Relaxed structures: Sc2Ge2Te5

Biaxial strain was applied to Sc2Ge2Te5 in the (0001) plane. Positive strain is tensile. Indices refer to the conventional cell of the ordered crystal (P-3m1). The atoms and the rest of the lattice relaxed, so that the only stress is the imposed one.

Sc2Ge2Te5 (P-3m1), -0.75% biaxial strain in the (0001) plane, relaxed in rev-vdW-DF2 (VASP):
{"group": "P-3m1", "cell": {"a": 4.138, "c": 17.149}, "sites": [["Ge", "2d", "1/3", "2/3", 0.1015], ["Sc", "2c", 0, 0, 0.3169], ["Te", "1a", 0, 0, 0], ["Te", "2d", "1/3", "2/3", 0.4061], ["Te", "2d", "1/3", "2/3", 0.7942]]}

Sc2Ge2Te5 (P-3m1), +0.75% biaxial strain in the (0001) plane, relaxed in rev-vdW-DF2 (VASP):
{"group": "P-3m1", "cell": {"a": 4.201, "c": 16.966}, "sites": [["Ge", "2d", "1/3", "2/3", 0.1011], ["Sc", "2c", 0, 0, 0.3167], ["Te", "1a", 0, 0, 0], ["Te", "2d", "1/3", "2/3", 0.4048], ["Te", "2d", "1/3", "2/3", 0.7945]]}

Sc2Ge2Te5 (P-3m1), +1.5% biaxial strain in the (0001) plane, other dimensions held, relaxed in rev-vdW-DF2 (VASP):
{"group": "P-3m1", "cell": {"a": 4.232, "c": 17.059}, "sites": [["Ge", "2d", "1/3", "2/3", 0.1005], ["Sc", "2c", 0, 0, 0.3151], ["Te", "1a", 0, 0, 0], ["Te", "2d", "1/3", "2/3", 0.4019], ["Te", "2d", "1/3", "2/3", 0.7956]]}
